Orthorhombic BaPb4Se5 from first principles

The starting structure is a calculated one from the Alexandria database (agm006126993).

The geometry is from HSE06 (VASP, 520 eV cutoff) under symmetry constraints. Single-point runs followed with SCAN (VASP). Values from r2SCAN (VASP) and the machine-learned potential PET-MAD-S 1.6 follow a separate relaxation.

Computing times, on virtual CPUs of a shared Intel Xeon server
Method | k-points | One run
HSE06 (VASP) | 3×3×3 | 11 min on 16 CPUs
r2SCAN (VASP) | 5×5×5 | 4.6 min on 6 CPUs
SCAN (VASP) | 5×5×5 | 11 min on 1 CPU
sX-LDA (VASP) | 3×3×3 | 12 min on 16 CPUs
PET-MAD-S 1.6 | n/a | under 1 s on 1 CPU
One run is the wall time to compute the 10-atom cell from scratch, at fixed geometry with those k-points, plus any analysis of its bands, orbitals and charges, which differs between methods. Semilocal runs correct the energies, forces and stresses of HSE06 (VASP) for a coarse k-mesh, and a single run's time leaves them out.

Spin-orbit coupling is left out of the properties listed below, though the crystal holds Pb. The HSE06 k-mesh is coarse, which can put its gap about 0.1 eV off.

Property | Method and value
Band gap (eV) | HSE06 gives 1.53, r2SCAN gives 1.34, SCAN gives 1.27
Formation energy (eV/atom) | HSE06 gives −0.941, r2SCAN gives −1.011, PET-MAD-S 1.6 gives −1.024
Volume per atom (Å³) | HSE06 gives 30.74, r2SCAN gives 30.91, PET-MAD-S 1.6 gives 30.92

In HSE06 the gap is nearly direct.

At 0 K, PET-MAD-S 1.6 finds a vibration that is very soft or unstable.

{"space_group": "Immm (No. 71)", "abc_angstrom": [4.42, 6.267, 22.193], "angles": [90, 90, 90], "sites": [["Se", "2d", 0, 0.5, 0], ["Se", "4j", 0.5, 0, 0.1071], ["Se", "4j", 0, 0.5, 0.1979], ["Ba", "2a", 0, 0, 0], ["Pb", "4i", 0, 0, 0.2021], ["Pb", "4i", 0, 0, 0.3978]]}

Ba has 6 Se at 3.13 to 3.25 Å; Pb has 6 Se at 3.05 to 3.17 Å.